Relaxed structures: KScTi2O6

In KScTi2O6, every Ti atom was replaced by Zr or Hf. Each began in the structure of KScTi2O6, and the atoms and the lattice relaxed within its symmetry.

KScHf2O6 (Amm2), unstable to distortion according to a learned potential, relaxed in r2SCAN:
{"group": "Amm2", "cell": {"a": 8.162, "b": 5.675, "c": 5.949}, "sites": [["Hf", "4c", 0.251, 0, 0.4991], ["K", "2b", 0.5, 0, 0.9929], ["O", "2a", 0, 0, 0.5409], ["O", "2b", 0.5, 0, 0.5064], ["O", "8f", 0.2133, 0.2282, 0.7878], ["Sc", "2a", 0, 0, 0.8683]]}

KScZr2O6 (Amm2), held on the lattice of KScTi2O6, relaxed in r2SCAN:
{"group": "Amm2", "cell": {"a": 7.638, "b": 5.436, "c": 5.705}, "sites": [["K", "2b", 0.5, 0, 0.0043], ["O", "2a", 0, 0, 0.5382], ["O", "2b", 0.5, 0, 0.5621], ["O", "8f", 0.2113, 0.2281, 0.7737], ["Sc", "2a", 0, 0, 0.8875], ["Zr", "4c", 0.2533, 0, 0.4854]]}

KScZr2O6 (Amm2), held on the lattice of KScTi2O6, relaxed in PBEsol:
{"group": "Amm2", "cell": {"a": 7.625, "b": 5.41, "c": 5.673}, "sites": [["K", "2b", 0.5, 0, 0.0036], ["O", "2a", 0, 0, 0.5366], ["O", "2b", 0.5, 0, 0.5656], ["O", "8f", 0.2106, 0.227, 0.7737], ["Sc", "2a", 0, 0, 0.8879], ["Zr", "4c", 0.2536, 0, 0.4846]]}
